Orthorhombic Si2CSn from first principles

Si2CSn was built from Si2CGe (Pmn21; itself made from Si by substitution) by replacing Ge by Sn.

Method
The geometry is from PBE (our DFT code, 420 eV cutoff) under symmetry constraints. Single-point runs followed with the hybrid HSE06 (VASP). Values from the machine-learned potential MACE-MPA-0 and r2SCAN (our DFT code) follow a separate relaxation.

Computing times, on virtual CPUs of a shared Intel Xeon (Granite Rapids) server
Method | k-points | One run
PBE (our DFT code) | 10×5×7 | 2.6 min on 1 CPU
r2SCAN (our DFT code) | 10×5×7 | 46 s on 1 CPU
HSE06 (VASP) | 6×3×4 | not given
MACE-MPA-0 | n/a | under 1 s on 1 CPU
One run is the wall time to compute the 8-atom cell from scratch, at fixed geometry with those k-points, plus any analysis of its bands, orbitals and charges, which differs between methods.

The formation energy's elemental references include diamond-cubic C.

Structure
The crystal is orthorhombic (Pmn21). Its primitive cell in POSCAR format:
Si2CSn
1.0
3.7225 0 0
0 7.4078 0
0 0 5.2751
C Si Sn
2 4 2
Direct
0 0.8778 0.7187
0.5 0.1222 0.2187
0.5 0.6145 0.2798
0 0.656 0.541
0 0.3855 0.7798
0.5 0.344 0.041
0.5 0.8849 0.9604
0 0.1151 0.4604

Stability
At 0 K, PBE finds no imaginary vibration at the zone centre. In PBE it is unstable against its elements.

Properties
Property | PBE | HSE06 | MACE-MPA-0 | r2SCAN
Band gap (eV) | 0.34 | 0.89 | n/a | 0.48
Formation energy (eV/atom) | 0.335 | n/a | 0.355 | 0.314
Volume per atom (Å³) | 18.18 | n/a | 18.28 | 17.85
Bulk modulus (GPa) | 100 | n/a | 92 | n/a
Harmonic-mean electron mass (m_e) | 0.318 | n/a | n/a | 0.308
Harmonic-mean hole mass (m_e) | 0.22 | n/a | n/a | 0.23
Shear modulus (GPa) | 70 | n/a | 38 | n/a

In PBE the gap is indirect; the valence edge is mainly Si p and C p; the conduction edge is mainly Sn p and Si p.